Relaxed structures: KYS2

In KYS2, every S atom was replaced by O or Se. Each began in the structure of KYS2, and the atoms and the lattice relaxed within its symmetry.

KYS2 (R-3m), relaxed in vdW-DF-C09 (SIESTA):
{"group": "R-3m", "cell": {"a": 3.996, "c": 21.728}, "sites": [["K", "3b", 0, 0, 0.5], ["S", "6c", 0, 0, 0.2649], ["Y", "3a", 0, 0, 0]]}

KYO2 (R-3m), relaxed in PBEsol (VASP):
{"group": "R-3m", "cell": {"a": 3.437, "c": 18.463}, "sites": [["K", "3b", 0, 0, 0.5], ["O", "6c", 0, 0, 0.2712], ["Y", "3a", 0, 0, 0]]}

KYSe2 (R-3m), relaxed in vdW-DF-C09 (SIESTA):
{"group": "R-3m", "cell": {"a": 4.151, "c": 22.599}, "sites": [["K", "3b", 0, 0, 0.5], ["Se", "6c", 0, 0, 0.2636], ["Y", "3a", 0, 0, 0]]}

KYSe2 (R-3m), held on the lattice of KYS2, relaxed in PBEsol (VASP):
{"group": "R-3m", "cell": {"a": 3.995, "c": 21.759}, "sites": [["K", "3b", 0, 0, 0.5], ["Se", "6c", 0, 0, 0.2611], ["Y", "3a", 0, 0, 0]]}
